Crystal record: Co4Pt3Cu5 (Pmm2)

Co4Pt3Cu5 was modelled from Co4Ni3Cu5 (Pmm2; itself made from Co by substitution) by replacing Ni by Pt.

Method
We optimised the atoms and lattice with plane-wave PBE in VASP, keeping the symmetry. We then ran r2SCAN (VASP) on the result. For comparison we relaxed it with the machine-learned potential PET-OMat-S.

Computing times, on virtual CPUs of a shared server
Method | k-points | One run
PBE (VASP) | 12×7×2 | 4.6 min on 12 CPUs
r2SCAN (VASP) | 12×7×2 | 20 min on 8 CPUs
PET-OMat-S | n/a | under 1 s on 1 CPU
One run is the wall time to compute the 12-atom cell from scratch, at fixed geometry with those k-points, plus any analysis of its bands, orbitals and charges, which differs between methods.

The spins were started parallel, and another order may lie lower.

Structure
data_Co4Pt3Cu5
_symmetry_space_group_name_H-M 'Pmm2'
_symmetry_Int_Tables_number 25
_cell_length_a 2.646
_cell_length_b 4.298
_cell_length_c 13.527
_cell_angle_alpha 90
_cell_angle_beta 90
_cell_angle_gamma 90
loop_
_atom_site_label
_atom_site_fract_x
_atom_site_fract_y
_atom_site_fract_z
Co1 0.5 0 0.9533
Co2 0.5 0.5 0.3816
Co3 0 0.5 0.2286
Co4 0.5 0.5 0.0618
Pt1 0.5 0.5 0.711
Pt2 0 0 0.7883
Pt3 0 0 0.1151
Cu1 0 0.5 0.8986
Cu2 0 0.5 0.5418
Cu3 0.5 0 0.5999
Cu4 0 0 0.438
Cu5 0.5 0 0.282

Properties
Property | Method and value
Formation energy (eV/atom) | PBE gives 0.047, PET-OMat-S gives 0.043
Spin moment per atom (μB) | PBE gives 0.63, r2SCAN gives 0.71
Volume per atom (Å³) | PBE gives 12.82, PET-OMat-S gives 12.73
Bulk modulus (GPa) | PET-OMat-S gives 176

It has no band gap in PBE, and the states at the Fermi level are mainly Co d and Pt d.

Stability
At 0 K, PET-OMat-S finds no imaginary vibration at the zone centre. In PBE it is unstable against its elements.